Relaxed structures: TaWSe2Te2

One point defect at a time was put into TaWSe2Te2: Se vacancy (next to 3 W); Te interstitial; Ta interstitial. The perfect cell has 24 atoms. Its lattice was held, and the atoms relaxed.

TaWSe2Te2 (P3m1), relaxed in rev-vdW-DF2 (VASP):
{"group": "P3m1", "cell": {"a": 3.488, "c": 13.539}, "sites": [["Se", "1a", 0, 0, 0.6159], ["Se", "1c", "2/3", "1/3", 0.3874], ["Ta", "1a", 0, 0, 0.267], ["Te", "1a", 0, 0, 0.8715], ["Te", "1c", "2/3", "1/3", 0.124], ["W", "1c", "2/3", "1/3", 0.7343]]}

A neutral Se vacancy (next to 3 W) in TaWSe2Te2 (P3m1), 24-atom cell, relaxed in rev-vdW-DF2 (VASP):
{"group": "P3m1", "cell": {"a": 6.976, "c": 13.539}, "sites": [["Se", "1b", "1/3", "2/3", 0.6068], ["Se", "3d", 0.0006, 0.5003, 0.3831], ["Se", "3d", 0.3372, 0.1686, 0.614], ["Ta", "1a", 0, 0, 0.731], ["Ta", "3d", 0.013, 0.5065, 0.7326], ["Te", "1a", 0, 0, 0.1234], ["Te", "1b", "1/3", "2/3", 0.8806], ["Te", "3d", 0.3333, 0.1666, 0.8735], ["Te", "3d", 0.503, 0.006, 0.1323], ["W", "1b", "1/3", "2/3", 0.2666], ["W", "3d", 0.3146, 0.1573, 0.2664]]}

A neutral Te interstitial in TaWSe2Te2 (P3m1), 24-atom cell, relaxed in rev-vdW-DF2 (VASP):
25
Lattice="6.9755 0 0 -3.4878 6.041 0 0 0 13.5392" pbc="T T T"
Te -0.795 2.469 1.511
Te 2.682 2.479 1.474
Te 0.952 5.495 1.511
Te -2.546 5.497 1.578
W 0.967 3.469 3.344
W 2.726 0.506 3.35
W 6.146 0.479 3.366
W 4.412 3.428 3.35
Se -0.791 2.502 4.935
Se 0.926 5.475 4.935
Se 2.685 2.477 4.991
Te -2.508 5.475 5.15
Se 5.994 0.567 7.254
Se -0.836 4.51 8.198
Se 1.074 1.62 8.398
Se 4.131 1.642 8.42
Se 2.622 4.301 8.398
Ta 6.103 0.504 9.913
Ta 2.598 0.325 10.016
Ta 0.775 3.58 10.012
Ta 4.506 3.629 10.016
Te 0.857 1.486 11.849
Te 4.369 1.505 11.833
Te 2.629 4.556 11.849
Te -0.85 4.518 12.047

A neutral Ta interstitial in TaWSe2Te2 (P3m1), 24-atom cell, relaxed in rev-vdW-DF2 (VASP):
25
Lattice="6.9755 0 0 -3.4878 6.041 0 0 0 13.5392" pbc="T T T"
Te 0.076 5.997 1.332
Te -1.69 2.99 1.729
Te 1.829 3.01 1.732
Te -3.436 5.973 1.732
Ta 2.202 0.743 3.6
W 4.923 0.747 3.584
W 0.067 1.975 3.566
W 3.571 3.979 3.61
W 0.071 4.425 3.584
Se -1.679 2.983 5.217
Se 1.814 3.009 5.217
Se -3.443 5.986 5.217
Se 0.105 5.981 5.599
Se 3.556 3.988 8.211
Se 1.789 0.981 8.333
Se 5.324 0.982 8.34
Se 0.068 3.96 8.34
Ta 1.896 3.026 9.93
Ta 5.218 3.029 9.93
Ta 3.558 5.907 9.93
Ta 0.066 6.003 9.921
Te 1.803 0.973 11.824
Te 5.309 0.973 11.82
Te 0.068 3.977 11.82
Te 3.557 3.988 11.939
